Relaxed structures: In4Al3As2Sb5

In In4Al3As2Sb5, one Al atom in 9 (next to 4 Sb) was replaced by Zn, Cd or Sn. All runs used one cell of 42 atoms, in which the atoms and the lattice relaxed.

In4Al3As2Sb5 (started in Cm), relaxed in HSE06:
{"group": "R3m", "cell": {"a": 4.421, "c": 75.96}, "sites": [["Al", "3a", 0, 0, 0.146], ["Al", "3a", 0, 0, 0.5676], ["Al", "3a", 0, 0, 0.8593], ["As", "3a", 0, 0, 0.0354], ["As", "3a", 0, 0, 0.8919], ["In", "3a", 0, 0, 0.0006], ["In", "3a", 0, 0, 0.2831], ["In", "3a", 0, 0, 0.4309], ["In", "3a", 0, 0, 0.7131], ["Sb", "3a", 0, 0, 0.1812], ["Sb", "3a", 0, 0, 0.32], ["Sb", "3a", 0, 0, 0.4681], ["Sb", "3a", 0, 0, 0.6025], ["Sb", "3a", 0, 0, 0.7503]]}

Zn substituting for Al (next to 4 Sb) in In4Al3As2Sb5 (Cm), 1 in 9, relaxed in r2SCAN:
42
Lattice="6.6161 3.8189 0.0017 0.0001 7.6378 0.0035 -0.0002 -2.5343 25.4101" pbc="T T T"
Sb 2.206 1.274 1.031
Sb 0 5.091 1.028
Sb 4.41 5.093 1.032
In 2.206 1.277 3.841
In 0 5.094 3.837
In 4.41 5.096 3.843
Sb 0 2.549 4.93
Sb 4.413 2.548 4.93
Sb 2.203 6.366 4.932
Al 4.413 2.548 7.606
Al 0 2.551 7.606
Al 2.203 6.366 7.608
As 0 0.007 8.261
As 2.21 3.819 8.261
As 4.406 7.638 8.263
Al 0 -0.017 10.75
Al 2.189 3.83 10.75
Al 4.427 7.649 10.752
Sb 2.206 1.274 11.615
Sb 0 5.092 11.63
Sb 4.411 5.093 11.616
Al 2.206 1.28 14.308
Zn 0 5.1 14.271
Al 4.41 5.098 14.309
Sb 4.437 2.536 15.101
Sb 0 2.579 15.099
Sb 2.18 6.354 15.102
In 4.398 2.567 17.891
In 2.22 6.383 17.893
In 6.615 6.362 17.892
Sb 0.001 -0.003 19.031
Sb 2.193 3.834 19.033
Sb 4.421 7.655 19.035
In 0 0.011 21.851
In 2.203 3.832 21.853
In 4.412 7.651 21.855
As 2.205 1.284 22.703
As 0 5.104 22.711
As 4.41 5.103 22.704
In 2.206 1.285 25.333
In 0 5.106 25.339
In 4.409 5.104 25.334

Zn substituting for Al (next to 4 Sb) in In4Al3As2Sb5 (Cm), 1 in 9, relaxed in PBEsol:
42
Lattice="6.59 3.8055 0.0016 0 7.6111 0.0031 0.0001 -2.5267 25.2763" pbc="T T T"
Sb 2.198 1.27 1.027
Sb 0 5.074 1.024
Sb 4.393 5.075 1.028
In 2.198 1.271 3.823
In 0 5.076 3.819
In 4.393 5.077 3.825
Sb 0 2.54 4.91
Sb 4.396 2.538 4.91
Sb 2.195 6.344 4.912
Al 0 2.542 7.584
Al 4.396 2.538 7.584
Al 2.194 6.344 7.586
As 0 0.007 8.211
As 2.2 3.806 8.211
As 4.39 7.611 8.213
Al 0 -0.016 10.695
Al 2.18 3.817 10.695
Al 4.409 7.623 10.697
Sb 2.197 1.271 11.552
Sb 0 5.076 11.575
Sb 4.393 5.076 11.553
Al 2.197 1.274 14.237
Zn 0 5.08 14.2
Al 4.392 5.079 14.239
Sb 4.427 2.522 15.011
Sb 0 2.581 15.009
Sb 2.162 6.328 15.012
In 0 2.529 17.79
In 4.378 2.555 17.791
In 2.212 6.361 17.792
Sb 0 -0.006 18.926
Sb 2.184 3.821 18.928
Sb 4.406 7.627 18.93
In 0 0.009 21.737
In 2.196 3.816 21.738
In 4.395 7.622 21.74
As 2.197 1.278 22.576
As 0 5.084 22.583
As 4.393 5.084 22.578
In 2.198 1.279 25.197
In 0.001 5.087 25.203
In 4.393 5.085 25.198

Zn substituting for Al (next to 4 Sb) in In4Al3As2Sb5 (Cm), 1 in 9, relaxed in HSE06:
42
Lattice="6.6083 3.8163 0.0001 0 7.6325 0.0002 -0.0001 -2.5436 25.4135" pbc="T T T"
Sb 2.204 1.273 1.032
Sb 0 5.088 1.027
Sb 4.404 5.09 1.032
In 2.203 1.271 3.842
In 0 5.087 3.835
In 4.405 5.088 3.842
Sb 0 2.545 4.922
Sb 4.408 2.543 4.922
Sb 2.2 6.359 4.922
Al 0 2.546 7.597
Al 4.408 2.543 7.597
Al 2.2 6.359 7.597
As 0 0.006 8.255
As 2.208 3.813 8.255
As 4.4 7.629 8.255
Al 0 -0.018 10.742
Al 2.187 3.825 10.742
Al 4.421 7.642 10.742
Sb 2.203 1.272 11.61
Sb 0 5.089 11.613
Sb 4.405 5.089 11.609
Al 2.203 1.272 14.299
Zn 0 5.088 14.263
Al 4.405 5.088 14.298
Sb 4.419 2.537 15.109
Sb 0 2.561 15.108
Sb 2.189 6.353 15.109
In 4.39 2.557 17.893
In 6.605 6.341 17.892
In 2.221 6.368 17.893
Sb 0.003 -0.015 19.04
Sb 2.187 3.823 19.04
Sb 4.418 7.644 19.04
In 0 -0.001 21.86
In 2.2 3.818 21.86
In 4.408 7.635 21.86
As 2.203 1.273 22.714
As 0 5.09 22.722
As 4.405 5.09 22.713
In 2.204 1.272 25.346
In 4.404 5.089 25.346
In 0 5.09 25.353

Cd substituting for Al (next to 4 Sb) in In4Al3As2Sb5 (Cm), 1 in 9, relaxed in r2SCAN:
42
Lattice="6.6393 3.8323 0.001 0.0002 7.6642 0.0025 -0.0009 -2.5465 25.4822" pbc="T T T"
Sb 2.217 1.28 1.033
Sb 0 5.105 1.021
Sb 4.422 5.112 1.035
In 2.216 1.281 3.847
In 0 5.108 3.829
In 4.423 5.114 3.848
Sb 0 2.56 4.921
Sb 4.434 2.554 4.92
Sb 2.205 6.386 4.922
Al 0 2.56 7.597
Al 4.43 2.555 7.596
Al 2.209 6.387 7.598
As 0 0.017 8.25
As 2.227 3.825 8.249
As 4.412 7.658 8.25
Al 0 -0.002 10.738
Al 2.211 3.835 10.737
Al 4.429 7.667 10.738
Sb 0 5.109 11.521
Sb 2.214 1.278 11.633
Sb 4.426 5.11 11.634
Al 2.214 1.282 14.333
Cd 0 5.115 14.311
Al 4.425 5.114 14.334
Sb 0 2.466 15.206
Sb 4.347 2.603 15.209
Sb 2.292 6.435 15.21
In 0 2.53 17.996
In 4.395 2.582 17.998
In 2.243 6.413 17.999
Sb 0 -0.02 19.117
Sb 2.188 3.854 19.12
Sb 4.451 7.686 19.121
In -0.001 0.002 21.94
In 2.205 3.844 21.942
In 4.433 7.677 21.943
As 2.213 1.285 22.778
As -0.001 5.119 22.802
As 4.424 5.117 22.779
In -0.001 -2.542 25.429
In 2.215 1.285 25.41
In 4.422 5.117 25.411

Cd substituting for Al (next to 4 Sb) in In4Al3As2Sb5 (Cm), 1 in 9, relaxed in PBEsol:
42
Lattice="6.6116 3.8179 0.0015 0 7.6358 0.0028 0.0002 -2.536 25.3489" pbc="T T T"
Sb 2.208 1.275 1.031
Sb 0 5.087 1.016
Sb 4.404 5.093 1.032
In 2.206 1.276 3.831
In 0 5.09 3.81
In 4.406 5.094 3.832
Sb 4.416 2.545 4.901
Sb 0 2.552 4.901
Sb 2.196 6.362 4.902
Al 4.413 2.545 7.574
Al 0 2.554 7.574
Al 2.198 6.363 7.575
As 0 0.017 8.2
As 2.217 3.813 8.199
As 4.394 7.63 8.2
Al 0 0.001 10.682
Al 2.203 3.82 10.682
Al 4.408 7.638 10.683
Sb 0 5.091 11.465
Sb 2.204 1.274 11.57
Sb 4.407 5.092 11.572
Cd 0 5.096 14.235
Al 2.204 1.277 14.261
Al 4.407 5.095 14.262
Sb 0 2.472 15.118
Sb 4.341 2.588 15.12
Sb 2.27 6.406 15.122
In 0 2.518 17.896
In 4.376 2.572 17.898
In 2.235 6.39 17.9
Sb 0 -0.021 19.015
Sb 2.177 3.841 19.017
Sb 4.435 7.659 19.019
In 0.001 0.003 21.828
In 2.197 3.83 21.829
In 4.415 7.648 21.831
As 2.205 1.281 22.653
As 0.001 5.101 22.677
As 4.407 5.099 22.654
In 0.001 -2.531 25.294
In 2.208 1.281 25.276
In 4.405 5.099 25.277

Cd substituting for Al (next to 4 Sb) in In4Al3As2Sb5 (Cm), 1 in 9, relaxed in HSE06:
42
Lattice="6.6296 3.8279 -0.0001 0 7.6559 -0.0002 0 -2.5526 25.4749" pbc="T T T"
Sb 2.213 1.278 1.034
Sb 0 5.1 1.021
Sb 4.416 5.106 1.034
In 2.211 1.276 3.846
In 0 5.101 3.828
In 4.418 5.104 3.846
Sb 4.426 2.549 4.91
Sb 0 2.556 4.91
Sb 2.204 6.377 4.91
Al 4.424 2.549 7.583
Al 0 2.556 7.583
Al 2.206 6.377 7.583
As 0 0.016 8.242
As 2.224 3.819 8.241
As 4.406 7.647 8.241
Al 0 -0.003 10.728
Al 2.207 3.829 10.728
Al 4.423 7.657 10.728
Sb 0 5.104 11.51
Sb 2.21 1.276 11.623
Sb 4.42 5.104 11.623
Al 2.21 1.275 14.319
Cd 0 5.103 14.298
Al 4.42 5.103 14.319
Sb 0 2.456 15.208
Sb 4.337 2.6 15.209
Sb 2.293 6.428 15.209
In 0 2.514 17.991
In 4.388 2.57 17.992
In 2.242 6.398 17.992
Sb 0 -0.029 19.117
Sb 2.183 3.843 19.116
Sb 4.446 7.671 19.116
In 0 -0.007 21.937
In 2.203 3.831 21.937
In 4.427 7.659 21.937
As 2.211 1.276 22.78
As 0 5.105 22.801
As 4.419 5.104 22.78
In 2.213 1.274 25.415
In 0 5.107 25.433
In 4.417 5.102 25.415

Sn substituting for Al (next to 4 Sb) in In4Al3As2Sb5 (Cm), 1 in 9, relaxed in r2SCAN:
42
Lattice="6.6808 3.8566 -0.0012 0 7.7131 -0.0025 0 -2.5793 25.4048" pbc="T T T"
Sb 2.23 1.287 1.016
Sb 0 5.138 1.008
Sb 4.451 5.143 1.015
In 2.228 1.284 3.833
In 0 5.138 3.824
In 4.453 5.14 3.832
Sb 0 2.57 4.884
Sb 4.457 2.568 4.884
Sb 2.224 6.424 4.883
Al 0 2.57 7.546
Al 4.457 2.566 7.546
Al 2.224 6.423 7.545
As 0 0.002 8.193
As 2.231 3.851 8.192
As 4.45 7.708 8.191
Al 0 0.022 10.655
Al 2.248 3.84 10.655
Al 4.432 7.697 10.653
Sb 0 5.139 11.434
Sb 2.227 1.281 11.549
Sb 4.454 5.138 11.548
Al 2.227 1.281 14.218
Al 4.454 5.138 14.217
Sn 0 5.143 14.293
Sb 0 2.401 15.183
Sb 4.302 2.652 15.187
Sb 2.379 6.508 15.185
In 0 2.552 18.023
In 4.441 2.573 18.026
In 2.24 6.43 18.025
Sb 0 -0.016 19.072
Sb 2.216 3.857 19.072
Sb 4.464 7.714 19.071
In 0 -0.014 21.924
In 2.221 3.851 21.924
In 4.459 7.708 21.923
As 2.227 1.277 22.714
As 0 5.135 22.73
As 4.453 5.134 22.713
In 2.228 1.276 25.362
In 0 5.135 25.376
In 4.453 5.132 25.361

Sn substituting for Al (next to 4 Sb) in In4Al3As2Sb5 (Cm), 1 in 9, relaxed in PBEsol:
42
Lattice="6.6518 3.8392 -0.0016 0 7.6785 -0.0032 0 -2.57 25.2842" pbc="T T T"
Sb 2.22 1.281 1.014
Sb 0 5.116 1.005
Sb 4.431 5.121 1.013
In 2.219 1.277 3.817
In 0 5.114 3.805
In 4.433 5.116 3.815
Sb 0 2.558 4.862
Sb 4.438 2.555 4.862
Sb 2.214 6.394 4.86
Al 0 2.56 7.518
Al 4.438 2.554 7.518
Al 2.214 6.393 7.517
As 0 0.001 8.14
As 2.22 3.834 8.14
As 4.432 7.673 8.139
Al 0 0.022 10.6
Al 2.24 3.82 10.601
Al 4.412 7.66 10.599
Sb 0 5.114 11.37
Sb 2.217 1.273 11.489
Sb 4.434 5.113 11.487
Al 2.217 1.273 14.148
Al 4.435 5.112 14.147
Sn 0 5.121 14.215
Sb 0 2.4 15.113
Sb 4.29 2.633 15.12
Sb 2.361 6.472 15.118
In 0 2.543 17.938
In 4.424 2.559 17.943
In 2.228 6.398 17.942
Sb 0 -0.014 18.985
Sb 2.208 3.838 18.985
Sb 4.444 7.677 18.983
In 0 -0.016 21.822
In 2.212 3.831 21.821
In 4.44 7.67 21.82
As 2.218 1.269 22.605
As 0 5.11 22.621
As 4.434 5.108 22.604
In 2.219 1.268 25.243
In 4.433 5.107 25.241
In 0 -2.568 25.259

Sn substituting for Al (next to 4 Sb) in In4Al3As2Sb5 (Cm), 1 in 9, relaxed in HSE06:
42
Lattice="6.6767 3.8545 0 0 7.709 0 0 -2.5698 25.3555" pbc="T T T"
Sb 2.228 1.286 1.015
Sb 0 5.137 1.009
Sb 4.449 5.141 1.015
In 2.227 1.285 3.83
In 0 5.137 3.822
In 4.45 5.139 3.83
Sb 0 2.57 4.874
Sb 4.454 2.568 4.874
Sb 2.223 6.423 4.874
Al 0 2.572 7.536
Al 4.454 2.568 7.536
Al 2.222 6.422 7.536
As 0 0.003 8.18
As 2.229 3.852 8.179
As 4.448 7.707 8.179
Al 0 0.026 10.643
Al 2.248 3.841 10.642
Al 4.429 7.696 10.642
Sb 0 5.139 11.418
Sb 2.226 1.285 11.529
Sb 4.451 5.139 11.529
Al 2.225 1.285 14.193
Al 4.452 5.14 14.193
Sn 0 5.14 14.265
Sb 0 2.409 15.152
Sb 4.311 2.651 15.151
Sb 2.366 6.505 15.151
In 0 2.555 17.989
In 4.438 2.578 17.989
In 2.239 6.432 17.989
Sb 0 -0.011 19.029
Sb 2.215 3.861 19.029
Sb 4.462 7.716 19.029
In 0 -0.006 21.88
In 2.221 3.857 21.88
In 4.456 7.711 21.88
As 2.226 1.284 22.669
As 0 5.139 22.685
As 4.451 5.139 22.669
In 2.227 1.284 25.318
In 0 5.14 25.331
In 4.45 5.139 25.318
